Relaxed structures: Ag

In pure Ag, one Ag atom in 27 was replaced by Mn, Pd or Au. All runs used one cell of 27 atoms, in which the atoms and the lattice relaxed.

Mn substituting for Ag in Ag (Fm-3m), 1 in 27, spin-polarized, relaxed in PBEsol (VASP):
{"group": "Fm-3m", "cell": {"a": 12.142}, "sites": [["Ag", "24e", 0, 0, 0.3334], ["Ag", "32f", 0.1667, 0.1667, 0.3333], ["Ag", "48h", 0, 0.1656, 0.1656], ["Mn", "4a", 0, 0, 0]]}

Pd substituting for Ag in Ag (Fm-3m), 1 in 27, relaxed in PBEsol (VASP):
{"group": "Fm-3m", "cell": {"a": 12.138}, "sites": [["Ag", "24e", 0, 0, 0.3334], ["Ag", "32f", 0.1667, 0.1667, 0.3333], ["Ag", "48h", 0, 0.166, 0.166], ["Pd", "4a", 0, 0, 0]]}

Au substituting for Ag in Ag (Fm-3m), 1 in 27, relaxed in PBEsol (VASP):
{"group": "Fm-3m", "cell": {"a": 12.162}, "sites": [["Ag", "24e", 0, 0, 0.3335], ["Ag", "32f", 0.1666, 0.1666, 0.3334], ["Ag", "48h", 0, 0.1669, 0.1669], ["Au", "4a", 0, 0, 0]]}
